Relaxed structures: Si2Sb2TeSe5

Hydrostatic pressure was applied to Si2Sb2TeSe5. The atoms and the lattice relaxed at each pressure.

Si2Sb2TeSe5 (P1), relaxed in HSE06+D3(BJ):
10
Lattice="3.3174 1.9293 6.6101 -3.3483 1.9282 6.6261 -0.0165 -3.8889 6.6274" pbc="T T T"
Sb -0.024 0.001 3.347
Te -1.15 1.946 7.945
Se -1.106 -1.953 8.131
Se 2.197 -0.045 8.152
Si 0.014 -0.094 8.802
Si -0.032 -0.004 11.072
Se 1.071 -1.902 11.74
Se -2.196 0.038 11.77
Se 1.032 1.869 11.776
Sb -0.044 -0.012 16.583

Si2Sb2TeSe5 (P1), at 1 GPa, relaxed in r2SCAN+D3(BJ):
10
Lattice="3.3443 1.9434 6.7134 -3.3728 1.9426 6.7281 -0.015 -3.9144 6.7291" pbc="T T T"
Sb -0.023 0.001 3.393
Te -1.154 1.954 8.087
Se -1.107 -1.955 8.274
Se 2.204 -0.043 8.293
Si 0.016 -0.092 8.952
Si -0.029 -0.003 11.232
Se 1.078 -1.906 11.905
Se -2.199 0.037 11.934
Se 1.036 1.876 11.94
Sb -0.039 -0.011 16.844

Si2Sb2TeSe5 (P1), at 1 GPa, relaxed in rVV10:
10
Lattice="3.4058 1.9806 6.6745 -3.4433 1.9801 6.6932 -0.0191 -3.9961 6.694" pbc="T T T"
Sb -0.027 0 3.378
Te -1.188 1.98 8.001
Se -1.126 -1.995 8.184
Se 2.235 -0.036 8.2
Si 0.011 -0.097 8.882
Si -0.034 -0.011 11.19
Se 1.099 -1.938 11.892
Se -2.244 0.027 11.911
Se 1.04 1.909 11.917
Sb -0.049 -0.016 16.753

Si2Sb2TeSe5 (P1), at 1 GPa, relaxed in HSE06+D3(BJ):
10
Lattice="3.2993 1.9209 6.4983 -3.3275 1.9174 6.5133 -0.0172 -3.8688 6.5146" pbc="T T T"
Sb -0.025 -0.001 3.285
Te -1.144 1.943 7.784
Se -1.103 -1.946 7.955
Se 2.193 -0.042 7.982
Si 0.015 -0.095 8.636
Si -0.031 -0.007 10.902
Se 1.07 -1.899 11.573
Se -2.192 0.043 11.6
Se 1.029 1.863 11.608
Sb -0.039 -0.013 16.306

Si2Sb2TeSe5 (P1), at 2 GPa, relaxed in r2SCAN+D3(BJ):
10
Lattice="3.3226 1.9356 6.5992 -3.3544 1.9322 6.6161 -0.0189 -3.896 6.6159" pbc="T T T"
Sb -0.025 -0.001 3.334
Te -1.152 1.951 7.925
Se -1.109 -1.949 8.099
Se 2.195 -0.04 8.123
Si 0.013 -0.094 8.784
Si -0.033 -0.006 11.06
Se 1.073 -1.902 11.737
Se -2.2 0.041 11.761
Se 1.028 1.87 11.769
Sb -0.043 -0.012 16.563

Si2Sb2TeSe5 (P1), at 2 GPa, relaxed in rVV10:
10
Lattice="3.3852 1.9714 6.5753 -3.4225 1.9682 6.5945 -0.0214 -3.9757 6.5953" pbc="T T T"
Sb -0.029 -0.001 3.329
Te -1.185 1.975 7.862
Se -1.125 -1.99 8.031
Se 2.228 -0.033 8.052
Si 0.01 -0.099 8.737
Si -0.035 -0.013 11.039
Se 1.097 -1.935 11.744
Se -2.241 0.03 11.759
Se 1.034 1.903 11.767
Sb -0.048 -0.017 16.506

Si2Sb2TeSe5 (P1), at 2 GPa, relaxed in HSE06+D3(BJ):
10
Lattice="3.2787 1.9128 6.4129 -3.3101 1.9072 6.43 -0.0207 -3.8514 6.4305" pbc="T T T"
Sb -0.028 -0.002 3.24
Te -1.141 1.94 7.664
Se -1.105 -1.94 7.824
Se 2.185 -0.041 7.855
Si 0.012 -0.098 8.511
Si -0.034 -0.009 10.774
Se 1.065 -1.897 11.448
Se -2.192 0.047 11.472
Se 1.022 1.857 11.482
Sb -0.043 -0.015 16.098

Si2Sb2TeSe5 (P1), at 3 GPa, relaxed in r2SCAN+D3(BJ):
10
Lattice="3.3042 1.9269 6.5137 -3.3368 1.9219 6.5314 -0.0207 -3.8783 6.531" pbc="T T T"
Sb -0.027 -0.001 3.289
Te -1.149 1.947 7.804
Se -1.109 -1.944 7.968
Se 2.189 -0.039 7.995
Si 0.012 -0.096 8.659
Si -0.034 -0.008 10.93
Se 1.069 -1.901 11.61
Se -2.198 0.045 11.632
Se 1.023 1.864 11.642
Sb -0.043 -0.013 16.352

Si2Sb2TeSe5 (P1), at 3 GPa, relaxed in rVV10:
10
Lattice="3.3656 1.9624 6.4987 -3.403 1.9569 6.5187 -0.0235 -3.9564 6.5192" pbc="T T T"
Sb -0.031 -0.002 3.29
Te -1.181 1.971 7.756
Se -1.124 -1.985 7.914
Se 2.222 -0.031 7.937
Si 0.009 -0.1 8.625
Si -0.036 -0.016 10.922
Se 1.093 -1.932 11.63
Se -2.239 0.033 11.642
Se 1.029 1.896 11.652
Sb -0.047 -0.019 16.316

Si2Sb2TeSe5 (P1), at 3 GPa, relaxed in HSE06+D3(BJ):
10
Lattice="3.2598 1.9048 6.3458 -3.2936 1.8974 6.3646 -0.0234 -3.8347 6.3644" pbc="T T T"
Sb -0.03 -0.002 3.204
Te -1.138 1.936 7.57
Se -1.107 -1.935 7.72
Se 2.177 -0.041 7.754
Si 0.009 -0.099 8.414
Si -0.037 -0.012 10.673
Se 1.059 -1.896 11.35
Se -2.191 0.052 11.372
Se 1.017 1.851 11.383
Sb -0.044 -0.016 15.935
